Relaxed structures: ZrTi2SnSe8

One point defect at a time was put into ZrTi2SnSe8: Sn-on-Ti antisite; Se vacancy (next to 1 Sn, 1 Ti and 1 Zr). The perfect cell has 36 atoms. Its lattice was held, and the atoms relaxed.

ZrTi2SnSe8 (C2/m), relaxed in r2SCAN+rVV10 (our DFT code):
{"group": "C2/m", "cell": {"a": 12.878, "b": 7.387, "c": 6.1, "beta": 90.44}, "sites": [["Se", "4i", 0.1726, 0.5, 0.2478], ["Se", "4i", 0.1745, 0, 0.2463], ["Se", "8j", 0.0904, 0.2524, 0.7435], ["Sn", "2a", 0, 0, 0], ["Ti", "4e", 0.25, 0.25, 0], ["Zr", "2b", 0, 0.5, 0]]}

ZrTi2SnSe8 (C2/m), relaxed in LDA (CP2K):
{"group": "C2/m", "cell": {"a": 12.67, "b": 7.258, "c": 5.865, "beta": 90.49}, "sites": [["Se", "4i", 0.1726, 0.5, 0.2587], ["Se", "4i", 0.1759, 0, 0.2558], ["Se", "8j", 0.0917, 0.2549, 0.7333], ["Sn", "2a", 0, 0, 0], ["Ti", "4e", 0.25, 0.25, 0], ["Zr", "2b", 0, 0.5, 0]]}

A neutral Sn-on-Ti antisite in ZrTi2SnSe8 (C2/m), 36-atom cell, relaxed in r2SCAN+D3(BJ) (our DFT code):
36
Lattice="6.3956 -3.6889 6.0686 -0.0362 7.3778 6.0794 -6.468 -3.6889 6.0902" pbc="T T T"
Se 1.166 -1.824 4.495
Se -2.257 0.064 4.545
Se 1.147 1.868 4.53
Zr 0 -3.641 6.026
Ti -3.226 -1.731 6.002
Ti 3.204 -1.878 6.063
Sn -0.036 0 6.079
Zr -0.072 3.641 6.133
Ti 3.154 1.731 6.156
Se 2.184 -3.684 7.576
Se -4.265 -3.587 7.588
Se -1.219 -1.868 7.629
Se 5.235 -1.832 7.635
Se 2.185 -0.064 7.614
Se -4.258 0.01 7.589
Se -1.208 5.527 7.645
Se -1.238 1.824 7.664
Se 2.119 3.569 7.659
Se 1.089 -5.501 10.579
Se 1.089 -1.856 10.593
Se -5.454 1.813 10.569
Se 1.1 1.851 10.593
Se 4.131 3.682 10.641
Se -2.228 3.809 10.579
Se -2.283 -3.699 10.66
Se -2.276 -0.101 10.661
Se 4.14 -0.005 10.651
Sn -0.069 -7.372 12.154
Zr -0.072 -3.689 12.159
Ti 3.119 -1.811 12.165
Sn -0.076 -0.005 12.164
Sn -3.288 1.844 12.164
Ti 3.143 1.844 12.153
Se -1.234 -1.877 13.738
Se 2.156 0.007 13.665
Se -1.123 1.876 13.76

A neutral Sn-on-Ti antisite in ZrTi2SnSe8 (C2/m), 36-atom cell, relaxed in rVV10 (our DFT code):
36
Lattice="6.5073 -3.757 6.0341 -0.0404 7.514 6.0486 -6.5881 -3.757 6.0632" pbc="T T T"
Se 1.213 -1.891 4.428
Se -2.338 0.074 4.491
Se 1.182 1.933 4.474
Zr 0.012 -3.704 5.992
Ti 3.246 -1.898 6.024
Ti -3.278 -1.761 5.976
Sn -0.04 0 6.049
Ti 3.197 1.761 6.121
Zr -0.093 3.704 6.105
Se 2.225 -3.751 7.568
Se -4.332 -3.614 7.587
Se -1.263 -1.933 7.623
Se 5.312 -1.848 7.614
Se 2.257 -0.074 7.606
Se -4.344 0.014 7.588
Se -1.245 5.611 7.635
Se -1.294 1.891 7.669
Se 2.133 3.602 7.654
Se 1.12 -5.574 10.488
Se 1.114 -1.909 10.517
Se -5.574 1.802 10.469
Se 1.124 1.903 10.511
Se -2.254 3.912 10.492
Se -2.325 -3.771 10.572
Se -2.337 -0.143 10.573
Se 4.201 -0.006 10.563
Se 4.174 3.748 10.555
Zr -0.081 -3.757 12.097
Ti 3.18 -1.859 12.107
Sn -0.086 -0.007 12.124
Sn -3.355 1.879 12.105
Ti 3.193 1.879 12.09
Se 2.212 0.009 13.625
Se -1.281 -1.94 13.707
Se -1.135 1.955 13.74
Sn -0.116 0.007 18.119

A neutral Sn-on-Ti antisite in ZrTi2SnSe8 (C2/m), 36-atom cell, relaxed in r2SCAN+rVV10 (our DFT code):
36
Lattice="6.4029 -3.6936 6.0894 -0.0363 7.3873 6.1002 -6.4755 -3.6936 6.1111" pbc="T T T"
Se 1.169 -1.827 4.511
Se -2.261 0.065 4.564
Se 1.149 1.871 4.551
Zr 0.002 -3.645 6.045
Ti -3.231 -1.735 6.021
Ti 3.206 -1.877 6.082
Sn -0.036 0 6.1
Ti 3.158 1.735 6.179
Zr -0.074 3.645 6.155
Se 2.186 -3.689 7.599
Se -4.268 -3.59 7.611
Se -1.221 -1.871 7.649
Se 2.189 -0.065 7.637
Se -4.263 0.009 7.612
Se 5.24 -1.835 7.656
Se -1.241 1.827 7.689
Se 2.122 3.573 7.683
Se -1.211 5.533 7.669
Se 1.09 -5.508 10.618
Se 1.09 -1.859 10.634
Se -5.46 1.813 10.61
Se 1.102 1.854 10.632
Se -2.231 3.814 10.618
Se -2.285 -3.703 10.7
Se -2.28 -0.104 10.7
Se 4.144 -0.005 10.691
Se 4.137 3.686 10.682
Sn -0.069 -7.383 12.196
Zr -0.073 -3.694 12.2
Ti 3.124 -1.817 12.208
Sn -0.076 -0.004 12.205
Sn -3.292 1.847 12.206
Ti 3.147 1.847 12.195
Se 2.157 0.008 13.708
Se -1.235 -1.88 13.783
Se -1.124 1.881 13.802

A neutral Sn-on-Ti antisite in ZrTi2SnSe8 (C2/m), 36-atom cell, relaxed in LDA (CP2K):
36
Lattice="6.2971 -3.6288 5.8519 -0.0379 7.2576 5.8647 -6.3729 -3.6288 5.8775" pbc="T T T"
Se 1.17 -1.819 4.271
Se -2.252 0.07 4.331
Se 1.146 1.858 4.305
Zr 0.016 -3.576 5.82
Ti 3.141 -1.831 5.844
Ti -3.172 -1.697 5.812
Sn -0.038 0 5.865
Ti 3.096 1.697 5.917
Zr -0.091 3.576 5.909
Se 2.16 -3.624 7.374
Se -4.198 -3.494 7.367
Se -1.222 -1.858 7.424
Se 5.136 -1.788 7.414
Se 2.176 -0.07 7.398
Se -4.201 0.02 7.392
Se 2.07 3.481 7.442
Se -1.204 5.424 7.43
Se -1.246 1.819 7.459
Se 1.087 -5.393 10.148
Se -5.386 1.752 10.132
Se -2.248 -3.649 10.215
Se 1.085 -1.841 10.167
Se -2.25 -0.135 10.239
Se 4.062 -0.004 10.207
Se 1.09 1.834 10.164
Se 4.042 3.62 10.206
Se -2.184 3.776 10.152
Zr -0.076 -3.629 11.729
Ti 3.081 -1.798 11.737
Sn -3.243 1.814 11.736
Ti 3.092 1.814 11.723
Sn -0.067 -0.011 11.755
Se 2.142 0.009 13.24
Se -1.238 -1.865 13.311
Se -1.101 1.877 13.339
Sn -0.122 0.011 17.568

A neutral Se vacancy (next to 1 Sn, 1 Ti and 1 Zr) in ZrTi2SnSe8 (C2/m), 36-atom cell, relaxed in r2SCAN+D3(BJ) (our DFT code):
35
Lattice="6.3956 -3.6889 6.0686 -0.0362 7.3778 6.0794 -6.468 -3.6889 6.0902" pbc="T T T"
Sn 0.031 0.014 0.072
Se 1.246 -1.77 4.392
Se -2.272 -0.004 4.614
Se 1.101 1.806 4.561
Zr 0.177 -3.516 5.804
Ti -3.237 -1.826 6.025
Ti 3.298 -1.756 6.128
Sn -0.066 -0.044 6.127
Zr -0.145 3.596 6.138
Se -4.129 -3.789 7.515
Se 2.12 -3.704 7.547
Se 2.202 3.775 7.513
Se -1.171 -2.037 7.595
Se -4.231 -0.055 7.621
Se 2.174 -0.014 7.56
Se -1.185 5.531 7.63
Se 5.237 -1.815 7.697
Se -1.217 1.8 7.705
Se -5.514 1.756 10.472
Se 1.08 -5.51 10.639
Se 4.135 -0.056 10.649
Se 1.209 1.879 10.555
Se -2.231 -3.708 10.658
Se 1.025 -1.739 10.716
Se -2.34 -0.037 10.657
Se -2.223 3.54 10.699
Se 4.213 3.707 10.685
Ti -3.611 1.773 11.861
Ti -3.285 -1.79 12.127
Ti 3.128 1.883 12.105
Zr -0.065 -3.612 12.245
Ti 3.065 -1.766 12.242
Sn -0.1 0.071 12.365
Se 2.292 0.053 13.741
Se -1.364 -1.905 13.79

A neutral Se vacancy (next to 1 Sn, 1 Ti and 1 Zr) in ZrTi2SnSe8 (C2/m), 36-atom cell, relaxed in rVV10 (our DFT code):
35
Lattice="6.5073 -3.757 6.0341 -0.0404 7.514 6.0486 -6.5881 -3.757 6.0632" pbc="T T T"
Sn 0.039 0.003 0.139
Se 1.292 -1.81 4.326
Se 1.132 1.838 4.522
Se -2.317 -0.016 4.56
Zr 0.181 -3.553 5.768
Ti -3.352 -1.794 5.982
Ti 3.363 -1.751 6.064
Sn -0.073 -0.056 6.147
Zr -0.169 3.674 6.098
Se -4.148 -3.869 7.513
Se 2.147 -3.78 7.549
Se 2.235 3.837 7.507
Se -1.221 -2.116 7.589
Se -4.326 -0.061 7.602
Se 2.255 -0.024 7.557
Se 5.313 -1.814 7.682
Se -1.265 1.861 7.699
Se -1.23 5.583 7.651
Se -5.613 1.768 10.39
Se 1.235 1.933 10.474
Se 1.1 -5.61 10.551
Se -2.265 -3.782 10.556
Se 1.056 -1.797 10.599
Se -2.407 -0.052 10.559
Se 4.204 -0.065 10.559
Se -2.248 3.565 10.638
Se 4.282 3.754 10.616
Ti -3.686 1.809 11.792
Ti -3.377 -1.772 12.071
Ti 3.15 1.963 12.058
Zr -0.09 -3.66 12.16
Ti 3.11 -1.771 12.163
Sn -0.101 0.054 12.293
Se 2.339 0.038 13.706
Se -1.396 -1.962 13.751

A neutral Se vacancy (next to 1 Sn, 1 Ti and 1 Zr) in ZrTi2SnSe8 (C2/m), 36-atom cell, relaxed in r2SCAN+rVV10 (our DFT code):
35
Lattice="6.4029 -3.6936 6.0894 -0.0363 7.3873 6.1002 -6.4755 -3.6936 6.1111" pbc="T T T"
Sn 0.03 0.014 0.073
Se 1.248 -1.773 4.41
Se -2.275 -0.003 4.633
Se 1.102 1.809 4.579
Zr 0.176 -3.521 5.823
Ti -3.241 -1.827 6.047
Ti 3.3 -1.758 6.149
Sn -0.065 -0.043 6.146
Zr -0.145 3.603 6.158
Se -4.136 -3.793 7.537
Se 2.204 3.781 7.535
Se 2.121 -3.71 7.568
Se -1.172 -2.038 7.616
Se -4.235 -0.055 7.645
Se 2.177 -0.013 7.582
Se 5.242 -1.818 7.72
Se -1.217 1.804 7.727
Se -1.186 5.538 7.653
Se -5.52 1.759 10.511
Se 1.21 1.881 10.594
Se 1.08 -5.517 10.681
Se -2.233 -3.712 10.7
Se 4.14 -0.057 10.688
Se -2.342 -0.037 10.696
Se -2.228 3.547 10.736
Se 4.218 3.711 10.728
Se 1.027 -1.743 10.758
Ti -3.615 1.775 11.9
Ti 3.13 1.883 12.146
Ti -3.289 -1.791 12.169
Zr -0.065 -3.618 12.289
Ti 3.07 -1.77 12.285
Sn -0.101 0.07 12.407
Se -1.366 -1.908 13.835
Se 2.295 0.052 13.784

A neutral Se vacancy (next to 1 Sn, 1 Ti and 1 Zr) in ZrTi2SnSe8 (C2/m), 36-atom cell, relaxed in LDA (CP2K):
35
Lattice="6.2971 -3.6288 5.8519 -0.0379 7.2576 5.8647 -6.3729 -3.6288 5.8775" pbc="T T T"
Sn 0.031 0.001 0.121
Se 1.249 -1.75 4.197
Se 1.097 1.787 4.35
Se -2.24 -0.009 4.411
Zr 0.159 -3.432 5.641
Ti -3.221 -1.779 5.826
Ti 3.233 -1.723 5.896
Zr -0.142 3.554 5.907
Sn -0.068 -0.035 5.957
Se -4.028 -3.72 7.336
Se 2.153 3.705 7.318
Se 2.097 -3.633 7.352
Se -1.195 -2.016 7.408
Se -4.178 -0.044 7.415
Se 2.179 0.005 7.36
Se -1.208 5.401 7.444
Se 5.139 -1.755 7.484
Se -1.238 1.813 7.493
Se -5.418 1.721 10.065
Se 1.173 1.87 10.139
Se 1.072 -5.423 10.216
Se -2.21 -3.635 10.227
Se 1.065 -1.811 10.192
Se -2.322 -0.03 10.223
Se 4.065 -0.039 10.205
Se -2.197 3.482 10.283
Se 4.134 3.64 10.271
Ti -3.555 1.756 11.478
Ti -3.258 -1.76 11.709
Ti 3.084 1.864 11.694
Zr -0.075 -3.569 11.798
Ti 3.035 -1.757 11.785
Sn -0.052 -0.007 11.759
Se -1.312 -1.829 13.323
Se 2.193 0.041 13.273
